Relaxed structures: AgC2N3

Biaxial strain was applied to AgC2N3 in the (001) plane. Positive strain is tensile. The atoms and the rest of the lattice relaxed, so that the only stress is the imposed one.

AgC2N3 (Pnma), relaxed in PBEsol (Quantum ESPRESSO):
{"group": "Pnma", "cell": {"a": 15.809, "b": 3.554, "c": 6.468}, "sites": [["Ag", "4c", 0.0741, 0.25, 0.1118], ["C", "4c", 0.0929, 0.75, 0.613], ["C", "4c", 0.2319, 0.75, 0.4994], ["N", "4c", 0.034, 0.75, 0.724], ["N", "4c", 0.1513, 0.75, 0.4757], ["N", "4c", 0.1936, 0.25, 0.9977]]}

AgC2N3 (Pnma), -3% biaxial strain in the (001) plane, relaxed in r2SCAN (VASP):
{"group": "Pnma", "cell": {"a": 15.565, "b": 3.402, "c": 6.478}, "sites": [["Ag", "4c", 0.0759, 0.25, 0.1032], ["C", "4c", 0.09, 0.75, 0.6007], ["C", "4c", 0.2278, 0.75, 0.4765], ["N", "4c", 0.0335, 0.75, 0.7195], ["N", "4c", 0.1456, 0.75, 0.4541], ["N", "4c", 0.197, 0.25, 0.9716]]}

AgC2N3 (Pnma), -3% biaxial strain in the (001) plane, relaxed in PBEsol (Quantum ESPRESSO):
{"group": "Pnma", "cell": {"a": 15.335, "b": 3.445, "c": 6.737}, "sites": [["Ag", "4c", 0.0702, 0.25, 0.1084], ["C", "4c", 0.0924, 0.75, 0.5989], ["C", "4c", 0.2335, 0.75, 0.4827], ["N", "4c", 0.0343, 0.75, 0.7124], ["N", "4c", 0.1502, 0.75, 0.4611], ["N", "4c", 0.1898, 0.25, 0.9816]]}

AgC2N3 (Pnma), -1.5% biaxial strain in the (001) plane, relaxed in r2SCAN (VASP):
{"group": "Pnma", "cell": {"a": 15.806, "b": 3.454, "c": 6.335}, "sites": [["Ag", "4c", 0.0784, 0.25, 0.1051], ["C", "4c", 0.0898, 0.75, 0.6074], ["C", "4c", 0.2266, 0.75, 0.4839], ["N", "4c", 0.033, 0.75, 0.7258], ["N", "4c", 0.1457, 0.75, 0.4603], ["N", "4c", 0.1994, 0.25, 0.9787]]}

AgC2N3 (Pnma), -1.5% biaxial strain in the (001) plane, relaxed in PBEsol (Quantum ESPRESSO):
{"group": "Pnma", "cell": {"a": 15.572, "b": 3.498, "c": 6.595}, "sites": [["Ag", "4c", 0.0717, 0.25, 0.1089], ["C", "4c", 0.0929, 0.75, 0.6053], ["C", "4c", 0.2329, 0.75, 0.4899], ["N", "4c", 0.0344, 0.75, 0.7177], ["N", "4c", 0.151, 0.75, 0.4674], ["N", "4c", 0.1915, 0.25, 0.9885]]}

AgC2N3 (Pnma), +1.5% biaxial strain in the (001) plane, relaxed in r2SCAN (VASP):
{"group": "Pnma", "cell": {"a": 16.287, "b": 3.56, "c": 6.099}, "sites": [["Ag", "4c", 0.0844, 0.25, 0.117], ["C", "4c", 0.0886, 0.75, 0.6249], ["C", "4c", 0.2237, 0.75, 0.5068], ["N", "4c", 0.031, 0.75, 0.7402], ["N", "4c", 0.1454, 0.75, 0.4792], ["N", "4c", 0.2044, 0.25, 0.0021]]}

AgC2N3 (Pnma), +1.5% biaxial strain in the (001) plane, relaxed in PBEsol (Quantum ESPRESSO):
{"group": "Pnma", "cell": {"a": 16.046, "b": 3.605, "c": 6.354}, "sites": [["Ag", "4c", 0.0783, 0.25, 0.1184], ["C", "4c", 0.0915, 0.75, 0.6221], ["C", "4c", 0.2296, 0.75, 0.5113], ["N", "4c", 0.0324, 0.75, 0.7316], ["N", "4c", 0.1503, 0.75, 0.4858], ["N", "4c", 0.197, 0.25, 0.0098]]}

AgC2N3 (Pnma), +3% biaxial strain in the (001) plane, relaxed in r2SCAN (VASP):
{"group": "Pnma", "cell": {"a": 16.528, "b": 3.612, "c": 6.002}, "sites": [["Ag", "4c", 0.0867, 0.25, 0.1246], ["C", "4c", 0.0882, 0.75, 0.6353], ["C", "4c", 0.2227, 0.75, 0.5222], ["N", "4c", 0.03, 0.75, 0.7473], ["N", "4c", 0.1457, 0.75, 0.4918], ["N", "4c", 0.2064, 0.25, 0.0189]]}

AgC2N3 (Pnma), +3% biaxial strain in the (001) plane, relaxed in PBEsol (Quantum ESPRESSO):
{"group": "Pnma", "cell": {"a": 16.284, "b": 3.658, "c": 6.255}, "sites": [["Ag", "4c", 0.0841, 0.25, 0.128], ["C", "4c", 0.0885, 0.75, 0.6333], ["C", "4c", 0.2258, 0.75, 0.5265], ["N", "4c", 0.0291, 0.75, 0.7405], ["N", "4c", 0.1477, 0.75, 0.4985], ["N", "4c", 0.2019, 0.25, 0.0257]]}

AgC2N3 (Pnma), +3% biaxial strain in the (001) plane, other dimensions held, relaxed in r2SCAN (VASP):
{"group": "Pnma", "cell": {"a": 16.528, "b": 3.612, "c": 6.197}, "sites": [["Ag", "4c", 0.0864, 0.25, 0.1313], ["C", "4c", 0.0885, 0.75, 0.6395], ["C", "4c", 0.2231, 0.75, 0.5324], ["N", "4c", 0.0303, 0.75, 0.7478], ["N", "4c", 0.1461, 0.75, 0.5009], ["N", "4c", 0.2061, 0.25, 0.0327]]}

AgC2N3 (Pnma), +3% biaxial strain in the (001) plane, other dimensions held, relaxed in PBEsol (Quantum ESPRESSO):
{"group": "Pnma", "cell": {"a": 16.284, "b": 3.658, "c": 6.467}, "sites": [["Ag", "4c", 0.0835, 0.25, 0.1337], ["C", "4c", 0.0891, 0.75, 0.6377], ["C", "4c", 0.2265, 0.75, 0.5357], ["N", "4c", 0.0296, 0.75, 0.7411], ["N", "4c", 0.1485, 0.75, 0.5078], ["N", "4c", 0.2012, 0.25, 0.0366]]}
